Relaxed structures: Pb4Ge3Sn

In Pb4Ge3Sn at 1 GPa, every Pb atom was replaced by Zr, Mo or Hf. Each began in the structure of Pb4Ge3Sn, and the atoms and the lattice relaxed at 1 GPa within its symmetry.

Pb4Ge3Sn (Amm2), at 1 GPa, relaxed in LAK (VASP):
{"group": "Amm2", "cell": {"a": 4.589, "b": 9.244, "c": 13.313}, "sites": [["Ge", "2b", 0.5, 0, 0.6325], ["Ge", "4e", 0.5, 0.2334, 0.7434], ["Pb", "2a", 0, 0, 0.9986], ["Pb", "2b", 0.5, 0, 0.1392], ["Pb", "4d", 0, 0.246, 0.3651], ["Sn", "2a", 0, 0, 0.5127]]}

Pb4Ge3Sn (Amm2), at 1 GPa, relaxed in OFR2 (VASP):
{"group": "Amm2", "cell": {"a": 4.431, "b": 8.976, "c": 12.913}, "sites": [["Ge", "2b", 0.5, 0, 0.6324], ["Ge", "4e", 0.5, 0.2336, 0.7434], ["Pb", "2a", 0, 0, 0.9979], ["Pb", "2b", 0.5, 0, 0.1405], ["Pb", "4d", 0, 0.2444, 0.3651], ["Sn", "2a", 0, 0, 0.5123]]}

Mo4Ge3Sn (Amm2), at 1 GPa, relaxed in r2SCAN (VASP):
{"group": "Amm2", "cell": {"a": 2.865, "b": 8.554, "c": 13.14}, "sites": [["Ge", "2b", 0.5, 0, 0.5937], ["Ge", "4e", 0.5, 0.2024, 0.7199], ["Mo", "2a", 0, 0, 0.063], ["Mo", "2b", 0.5, 0, 0.217], ["Mo", "4d", 0, 0.1393, 0.8864], ["Sn", "2a", 0, 0, 0.4137]]}

Mo4Ge3Sn (Amm2), at 1 GPa, relaxed in PBEsol (GPAW):
{"group": "Amm2", "cell": {"a": 2.831, "b": 8.401, "c": 13.162}, "sites": [["Ge", "2b", 0.5, 0, 0.5903], ["Ge", "4e", 0.5, 0.199, 0.7226], ["Mo", "2a", 0, 0, 0.0625], ["Mo", "2b", 0.5, 0, 0.2167], ["Mo", "4d", 0, 0.1426, 0.8882], ["Sn", "2a", 0, 0, 0.4091]]}

Mo4Ge3Sn (Amm2), at 1 GPa, relaxed in LAK (VASP):
{"group": "Amm2", "cell": {"a": 2.915, "b": 8.753, "c": 13.244}, "sites": [["Ge", "2b", 0.5, 0, 0.5946], ["Ge", "4e", 0.5, 0.2056, 0.7182], ["Mo", "2a", 0, 0, 0.0635], ["Mo", "2b", 0.5, 0, 0.2186], ["Mo", "4d", 0, 0.1372, 0.8859], ["Sn", "2a", 0, 0, 0.4151]]}

Mo4Ge3Sn (Amm2), at 1 GPa, relaxed in OFR2 (VASP):
{"group": "Amm2", "cell": {"a": 2.845, "b": 8.463, "c": 13.125}, "sites": [["Ge", "2b", 0.5, 0, 0.5922], ["Ge", "4e", 0.5, 0.2005, 0.7211], ["Mo", "2a", 0, 0, 0.0626], ["Mo", "2b", 0.5, 0, 0.2167], ["Mo", "4d", 0, 0.1413, 0.8872], ["Sn", "2a", 0, 0, 0.4119]]}
